Relaxed structures: Mg2Cd3S3Se2

Biaxial strain was applied to Mg2Cd3S3Se2 in the (0001) plane. Positive strain is tensile. Indices refer to the conventional cell of the ordered crystal (R3m). The atoms and the rest of the lattice relaxed, so that the only stress is the imposed one.

Mg2Cd3S3Se2 (R3m), relaxed in optB88-vdW (VASP):
{"group": "R3m", "cell": {"a": 4.182, "c": 51.556}, "sites": [["Cd", "3a", 0, 0, 0.0015], ["Cd", "3a", 0, 0, 0.1965], ["Cd", "3a", 0, 0, 0.5962], ["Mg", "3a", 0, 0, 0.4052], ["Mg", "3a", 0, 0, 0.7999], ["S", "3a", 0, 0, 0.1466], ["S", "3a", 0, 0, 0.5466], ["S", "3a", 0, 0, 0.7523], ["Se", "3a", 0, 0, 0.3552], ["Se", "3a", 0, 0, 0.9498]]}

Mg2Cd3S3Se2 (R3m), relaxed in OFR2 (VASP):
{"group": "R3m", "cell": {"a": 4.135, "c": 50.88}, "sites": [["Cd", "3a", 0, 0, 0.0014], ["Cd", "3a", 0, 0, 0.1967], ["Cd", "3a", 0, 0, 0.5964], ["Mg", "3a", 0, 0, 0.4051], ["Mg", "3a", 0, 0, 0.8], ["S", "3a", 0, 0, 0.1468], ["S", "3a", 0, 0, 0.5467], ["S", "3a", 0, 0, 0.7521], ["Se", "3a", 0, 0, 0.355], ["Se", "3a", 0, 0, 0.9498]]}

Mg2Cd3S3Se2 (R3m), relaxed in BLYP (SIESTA):
{"group": "R3m", "cell": {"a": 4.254, "c": 52.271}, "sites": [["Cd", "3a", 0, 0, 0.4035], ["Cd", "3a", 0, 0, 0.8029], ["Cd", "3a", 0, 0, 0.9987], ["Mg", "3a", 0, 0, 0.1999], ["Mg", "3a", 0, 0, 0.5955], ["S", "3a", 0, 0, 0.2479], ["S", "3a", 0, 0, 0.4531], ["S", "3a", 0, 0, 0.8527], ["Se", "3a", 0, 0, 0.0504], ["Se", "3a", 0, 0, 0.6455]]}

Mg2Cd3S3Se2 (R3m), -3% biaxial strain in the (0001) plane, relaxed in HSE06 (our DFT code):
{"group": "R3m", "cell": {"a": 4.046, "c": 52.503}, "sites": [["Cd", "3a", 0, 0, 0.0005], ["Cd", "3a", 0, 0, 0.1961], ["Cd", "3a", 0, 0, 0.5957], ["Mg", "3a", 0, 0, 0.4043], ["Mg", "3a", 0, 0, 0.7994], ["S", "3a", 0, 0, 0.1478], ["S", "3a", 0, 0, 0.5475], ["S", "3a", 0, 0, 0.7528], ["Se", "3a", 0, 0, 0.3554], ["Se", "3a", 0, 0, 0.9504]]}

Mg2Cd3S3Se2 (R3m), -3% biaxial strain in the (0001) plane, relaxed in PBEsol (our DFT code):
{"group": "R3m", "cell": {"a": 4.02, "c": 52.162}, "sites": [["Cd", "3a", 0, 0, 0.4045], ["Cd", "3a", 0, 0, 0.8036], ["Cd", "3a", 0, 0, 0.9999], ["Mg", "3a", 0, 0, 0.2002], ["Mg", "3a", 0, 0, 0.5959], ["S", "3a", 0, 0, 0.2471], ["S", "3a", 0, 0, 0.4524], ["S", "3a", 0, 0, 0.8518], ["Se", "3a", 0, 0, 0.0497], ["Se", "3a", 0, 0, 0.645]]}

Mg2Cd3S3Se2 (R3m), -3% biaxial strain in the (0001) plane, relaxed in r2SCAN (our DFT code):
{"group": "R3m", "cell": {"a": 4.039, "c": 52.53}, "sites": [["Cd", "3a", 0, 0, 0.0004], ["Cd", "3a", 0, 0, 0.1961], ["Cd", "3a", 0, 0, 0.5956], ["Mg", "3a", 0, 0, 0.4042], ["Mg", "3a", 0, 0, 0.7994], ["S", "3a", 0, 0, 0.1478], ["S", "3a", 0, 0, 0.5476], ["S", "3a", 0, 0, 0.7529], ["Se", "3a", 0, 0, 0.3555], ["Se", "3a", 0, 0, 0.9505]]}

Mg2Cd3S3Se2 (R3m), -3% biaxial strain in the (0001) plane, relaxed in optB88-vdW (VASP):
{"group": "R3m", "cell": {"a": 4.057, "c": 52.862}, "sites": [["Cd", "3a", 0, 0, 0.0006], ["Cd", "3a", 0, 0, 0.1956], ["Cd", "3a", 0, 0, 0.5954], ["Mg", "3a", 0, 0, 0.4046], ["Mg", "3a", 0, 0, 0.7993], ["S", "3a", 0, 0, 0.1473], ["S", "3a", 0, 0, 0.5474], ["S", "3a", 0, 0, 0.753], ["Se", "3a", 0, 0, 0.356], ["Se", "3a", 0, 0, 0.9507]]}

Mg2Cd3S3Se2 (R3m), -3% biaxial strain in the (0001) plane, relaxed in OFR2 (VASP):
{"group": "R3m", "cell": {"a": 4.011, "c": 52.278}, "sites": [["Cd", "3a", 0, 0, 0.0005], ["Cd", "3a", 0, 0, 0.1958], ["Cd", "3a", 0, 0, 0.5955], ["Mg", "3a", 0, 0, 0.4044], ["Mg", "3a", 0, 0, 0.7993], ["S", "3a", 0, 0, 0.1476], ["S", "3a", 0, 0, 0.5476], ["S", "3a", 0, 0, 0.7529], ["Se", "3a", 0, 0, 0.3558], ["Se", "3a", 0, 0, 0.9507]]}

Mg2Cd3S3Se2 (R3m), -1.5% biaxial strain in the (0001) plane, relaxed in HSE06 (our DFT code):
{"group": "R3m", "cell": {"a": 4.108, "c": 51.877}, "sites": [["Cd", "3a", 0, 0, 0.4039], ["Cd", "3a", 0, 0, 0.8034], ["Cd", "3a", 0, 0, 0.9991], ["Mg", "3a", 0, 0, 0.2003], ["Mg", "3a", 0, 0, 0.5954], ["S", "3a", 0, 0, 0.2475], ["S", "3a", 0, 0, 0.4528], ["S", "3a", 0, 0, 0.8526], ["Se", "3a", 0, 0, 0.0499], ["Se", "3a", 0, 0, 0.645]]}

Mg2Cd3S3Se2 (R3m), -1.5% biaxial strain in the (0001) plane, relaxed in PBEsol (our DFT code):
{"group": "R3m", "cell": {"a": 4.082, "c": 51.491}, "sites": [["Cd", "3a", 0, 0, 0.4041], ["Cd", "3a", 0, 0, 0.8032], ["Cd", "3a", 0, 0, 0.9994], ["Mg", "3a", 0, 0, 0.1999], ["Mg", "3a", 0, 0, 0.5955], ["S", "3a", 0, 0, 0.2475], ["S", "3a", 0, 0, 0.4528], ["S", "3a", 0, 0, 0.8521], ["Se", "3a", 0, 0, 0.0501], ["Se", "3a", 0, 0, 0.6454]]}

Mg2Cd3S3Se2 (R3m), -1.5% biaxial strain in the (0001) plane, relaxed in r2SCAN (our DFT code):
{"group": "R3m", "cell": {"a": 4.102, "c": 51.889}, "sites": [["Cd", "3a", 0, 0, 0.0008], ["Cd", "3a", 0, 0, 0.1965], ["Cd", "3a", 0, 0, 0.596], ["Mg", "3a", 0, 0, 0.4046], ["Mg", "3a", 0, 0, 0.7998], ["S", "3a", 0, 0, 0.1475], ["S", "3a", 0, 0, 0.5472], ["S", "3a", 0, 0, 0.7525], ["Se", "3a", 0, 0, 0.3551], ["Se", "3a", 0, 0, 0.9501]]}

Mg2Cd3S3Se2 (R3m), -1.5% biaxial strain in the (0001) plane, relaxed in optB88-vdW (VASP):
{"group": "R3m", "cell": {"a": 4.12, "c": 52.208}, "sites": [["Cd", "3a", 0, 0, 0.4042], ["Cd", "3a", 0, 0, 0.8039], ["Cd", "3a", 0, 0, 0.999], ["Mg", "3a", 0, 0, 0.2004], ["Mg", "3a", 0, 0, 0.595], ["S", "3a", 0, 0, 0.2474], ["S", "3a", 0, 0, 0.453], ["S", "3a", 0, 0, 0.853], ["Se", "3a", 0, 0, 0.0497], ["Se", "3a", 0, 0, 0.6444]]}

Mg2Cd3S3Se2 (R3m), -1.5% biaxial strain in the (0001) plane, relaxed in OFR2 (VASP):
{"group": "R3m", "cell": {"a": 4.073, "c": 51.582}, "sites": [["Cd", "3a", 0, 0, 0.0009], ["Cd", "3a", 0, 0, 0.1963], ["Cd", "3a", 0, 0, 0.5959], ["Mg", "3a", 0, 0, 0.4046], ["Mg", "3a", 0, 0, 0.7997], ["S", "3a", 0, 0, 0.1472], ["S", "3a", 0, 0, 0.5472], ["S", "3a", 0, 0, 0.7525], ["Se", "3a", 0, 0, 0.3553], ["Se", "3a", 0, 0, 0.9503]]}

Mg2Cd3S3Se2 (R3m), +1.5% biaxial strain in the (0001) plane, relaxed in HSE06 (our DFT code):
{"group": "R3m", "cell": {"a": 4.233, "c": 50.651}, "sites": [["Cd", "3a", 0, 0, 0.4031], ["Cd", "3a", 0, 0, 0.8026], ["Cd", "3a", 0, 0, 0.9983], ["Mg", "3a", 0, 0, 0.1998], ["Mg", "3a", 0, 0, 0.5949], ["S", "3a", 0, 0, 0.2482], ["S", "3a", 0, 0, 0.4535], ["S", "3a", 0, 0, 0.8531], ["Se", "3a", 0, 0, 0.0507], ["Se", "3a", 0, 0, 0.6458]]}

Mg2Cd3S3Se2 (R3m), +1.5% biaxial strain in the (0001) plane, relaxed in PBEsol (our DFT code):
{"group": "R3m", "cell": {"a": 4.206, "c": 50.162}, "sites": [["Cd", "3a", 0, 0, 0.0015], ["Cd", "3a", 0, 0, 0.1977], ["Cd", "3a", 0, 0, 0.5968], ["Mg", "3a", 0, 0, 0.4051], ["Mg", "3a", 0, 0, 0.8007], ["S", "3a", 0, 0, 0.1471], ["S", "3a", 0, 0, 0.5465], ["S", "3a", 0, 0, 0.7518], ["Se", "3a", 0, 0, 0.3538], ["Se", "3a", 0, 0, 0.9491]]}

Mg2Cd3S3Se2 (R3m), +1.5% biaxial strain in the (0001) plane, relaxed in r2SCAN (our DFT code):
{"group": "R3m", "cell": {"a": 4.227, "c": 50.62}, "sites": [["Cd", "3a", 0, 0, 0.4031], ["Cd", "3a", 0, 0, 0.8026], ["Cd", "3a", 0, 0, 0.9983], ["Mg", "3a", 0, 0, 0.1997], ["Mg", "3a", 0, 0, 0.5949], ["S", "3a", 0, 0, 0.2482], ["S", "3a", 0, 0, 0.4535], ["S", "3a", 0, 0, 0.8531], ["Se", "3a", 0, 0, 0.0507], ["Se", "3a", 0, 0, 0.6458]]}

Mg2Cd3S3Se2 (R3m), +1.5% biaxial strain in the (0001) plane, relaxed in optB88-vdW (VASP):
{"group": "R3m", "cell": {"a": 4.245, "c": 50.913}, "sites": [["Cd", "3a", 0, 0, 0.0019], ["Cd", "3a", 0, 0, 0.197], ["Cd", "3a", 0, 0, 0.5967], ["Mg", "3a", 0, 0, 0.4055], ["Mg", "3a", 0, 0, 0.8002], ["S", "3a", 0, 0, 0.1464], ["S", "3a", 0, 0, 0.5463], ["S", "3a", 0, 0, 0.7519], ["Se", "3a", 0, 0, 0.3548], ["Se", "3a", 0, 0, 0.9494]]}

Mg2Cd3S3Se2 (R3m), +1.5% biaxial strain in the (0001) plane, relaxed in OFR2 (VASP):
{"group": "R3m", "cell": {"a": 4.197, "c": 50.215}, "sites": [["Cd", "3a", 0, 0, 0.0019], ["Cd", "3a", 0, 0, 0.1972], ["Cd", "3a", 0, 0, 0.5968], ["Mg", "3a", 0, 0, 0.4054], ["Mg", "3a", 0, 0, 0.8002], ["S", "3a", 0, 0, 0.1465], ["S", "3a", 0, 0, 0.5463], ["S", "3a", 0, 0, 0.7518], ["Se", "3a", 0, 0, 0.3545], ["Se", "3a", 0, 0, 0.9494]]}

Mg2Cd3S3Se2 (R3m), +3% biaxial strain in the (0001) plane, relaxed in HSE06 (our DFT code):
{"group": "R3m", "cell": {"a": 4.296, "c": 50.062}, "sites": [["Cd", "3a", 0, 0, 0.0021], ["Cd", "3a", 0, 0, 0.1978], ["Cd", "3a", 0, 0, 0.5973], ["Mg", "3a", 0, 0, 0.4053], ["Mg", "3a", 0, 0, 0.8005], ["S", "3a", 0, 0, 0.1466], ["S", "3a", 0, 0, 0.5462], ["S", "3a", 0, 0, 0.7515], ["Se", "3a", 0, 0, 0.3537], ["Se", "3a", 0, 0, 0.9489]]}

Mg2Cd3S3Se2 (R3m), +3% biaxial strain in the (0001) plane, relaxed in PBEsol (our DFT code):
{"group": "R3m", "cell": {"a": 4.268, "c": 49.52}, "sites": [["Cd", "3a", 0, 0, 0.0019], ["Cd", "3a", 0, 0, 0.1981], ["Cd", "3a", 0, 0, 0.5973], ["Mg", "3a", 0, 0, 0.4054], ["Mg", "3a", 0, 0, 0.8009], ["S", "3a", 0, 0, 0.1468], ["S", "3a", 0, 0, 0.5462], ["S", "3a", 0, 0, 0.7514], ["Se", "3a", 0, 0, 0.3533], ["Se", "3a", 0, 0, 0.9487]]}

Mg2Cd3S3Se2 (R3m), +3% biaxial strain in the (0001) plane, relaxed in r2SCAN (our DFT code):
{"group": "R3m", "cell": {"a": 4.289, "c": 50.003}, "sites": [["Cd", "3a", 0, 0, 0.002], ["Cd", "3a", 0, 0, 0.1979], ["Cd", "3a", 0, 0, 0.5973], ["Mg", "3a", 0, 0, 0.4053], ["Mg", "3a", 0, 0, 0.8006], ["S", "3a", 0, 0, 0.1466], ["S", "3a", 0, 0, 0.5462], ["S", "3a", 0, 0, 0.7515], ["Se", "3a", 0, 0, 0.3537], ["Se", "3a", 0, 0, 0.9489]]}

Mg2Cd3S3Se2 (R3m), +3% biaxial strain in the (0001) plane, relaxed in optB88-vdW (VASP):
{"group": "R3m", "cell": {"a": 4.308, "c": 50.287}, "sites": [["Cd", "3a", 0, 0, 0.0023], ["Cd", "3a", 0, 0, 0.1975], ["Cd", "3a", 0, 0, 0.5972], ["Mg", "3a", 0, 0, 0.4057], ["Mg", "3a", 0, 0, 0.8005], ["S", "3a", 0, 0, 0.1461], ["S", "3a", 0, 0, 0.546], ["S", "3a", 0, 0, 0.7516], ["Se", "3a", 0, 0, 0.3543], ["Se", "3a", 0, 0, 0.949]]}

Mg2Cd3S3Se2 (R3m), +3% biaxial strain in the (0001) plane, relaxed in OFR2 (VASP):
{"group": "R3m", "cell": {"a": 4.259, "c": 49.579}, "sites": [["Cd", "3a", 0, 0, 0.0023], ["Cd", "3a", 0, 0, 0.1976], ["Cd", "3a", 0, 0, 0.5973], ["Mg", "3a", 0, 0, 0.4057], ["Mg", "3a", 0, 0, 0.8004], ["S", "3a", 0, 0, 0.1461], ["S", "3a", 0, 0, 0.546], ["S", "3a", 0, 0, 0.7513], ["Se", "3a", 0, 0, 0.3541], ["Se", "3a", 0, 0, 0.949]]}

Mg2Cd3S3Se2 (R3m), +3% biaxial strain in the (0001) plane, relaxed in BLYP (SIESTA):
{"group": "R3m", "cell": {"a": 4.381, "c": 51.143}, "sites": [["Cd", "3a", 0, 0, 0.0019], ["Cd", "3a", 0, 0, 0.1979], ["Cd", "3a", 0, 0, 0.5972], ["Mg", "3a", 0, 0, 0.4049], ["Mg", "3a", 0, 0, 0.8006], ["S", "3a", 0, 0, 0.1468], ["S", "3a", 0, 0, 0.5464], ["S", "3a", 0, 0, 0.7516], ["Se", "3a", 0, 0, 0.3537], ["Se", "3a", 0, 0, 0.9489]]}

Mg2Cd3S3Se2 (R3m), +3% biaxial strain in the (0001) plane, other dimensions held, relaxed in HSE06 (our DFT code):
{"group": "R3m", "cell": {"a": 4.296, "c": 51.258}, "sites": [["Cd", "3a", 0, 0, 0.0017], ["Cd", "3a", 0, 0, 0.1975], ["Cd", "3a", 0, 0, 0.597], ["Mg", "3a", 0, 0, 0.4049], ["Mg", "3a", 0, 0, 0.8002], ["S", "3a", 0, 0, 0.1471], ["S", "3a", 0, 0, 0.5467], ["S", "3a", 0, 0, 0.7518], ["Se", "3a", 0, 0, 0.3539], ["Se", "3a", 0, 0, 0.9492]]}

Mg2Cd3S3Se2 (R3m), +3% biaxial strain in the (0001) plane, other dimensions held, relaxed in PBEsol (our DFT code):
{"group": "R3m", "cell": {"a": 4.268, "c": 50.819}, "sites": [["Cd", "3a", 0, 0, 0.0014], ["Cd", "3a", 0, 0, 0.1979], ["Cd", "3a", 0, 0, 0.597], ["Mg", "3a", 0, 0, 0.4048], ["Mg", "3a", 0, 0, 0.8006], ["S", "3a", 0, 0, 0.1474], ["S", "3a", 0, 0, 0.5467], ["S", "3a", 0, 0, 0.7518], ["Se", "3a", 0, 0, 0.3534], ["Se", "3a", 0, 0, 0.949]]}

Mg2Cd3S3Se2 (R3m), +3% biaxial strain in the (0001) plane, other dimensions held, relaxed in r2SCAN (our DFT code):
{"group": "R3m", "cell": {"a": 4.289, "c": 51.253}, "sites": [["Cd", "3a", 0, 0, 0.0016], ["Cd", "3a", 0, 0, 0.1976], ["Cd", "3a", 0, 0, 0.597], ["Mg", "3a", 0, 0, 0.4048], ["Mg", "3a", 0, 0, 0.8003], ["S", "3a", 0, 0, 0.1471], ["S", "3a", 0, 0, 0.5467], ["S", "3a", 0, 0, 0.7519], ["Se", "3a", 0, 0, 0.3539], ["Se", "3a", 0, 0, 0.9492]]}

Mg2Cd3S3Se2 (R3m), +3% biaxial strain in the (0001) plane, other dimensions held, relaxed in optB88-vdW (VASP):
{"group": "R3m", "cell": {"a": 4.308, "c": 51.555}, "sites": [["Cd", "3a", 0, 0, 0.0018], ["Cd", "3a", 0, 0, 0.1972], ["Cd", "3a", 0, 0, 0.5968], ["Mg", "3a", 0, 0, 0.4052], ["Mg", "3a", 0, 0, 0.8002], ["S", "3a", 0, 0, 0.1466], ["S", "3a", 0, 0, 0.5465], ["S", "3a", 0, 0, 0.7519], ["Se", "3a", 0, 0, 0.3544], ["Se", "3a", 0, 0, 0.9493]]}

Mg2Cd3S3Se2 (R3m), +3% biaxial strain in the (0001) plane, other dimensions held, relaxed in OFR2 (VASP):
{"group": "R3m", "cell": {"a": 4.259, "c": 50.88}, "sites": [["Cd", "3a", 0, 0, 0.0017], ["Cd", "3a", 0, 0, 0.1974], ["Cd", "3a", 0, 0, 0.597], ["Mg", "3a", 0, 0, 0.405], ["Mg", "3a", 0, 0, 0.8002], ["S", "3a", 0, 0, 0.1468], ["S", "3a", 0, 0, 0.5466], ["S", "3a", 0, 0, 0.7518], ["Se", "3a", 0, 0, 0.3541], ["Se", "3a", 0, 0, 0.9493]]}
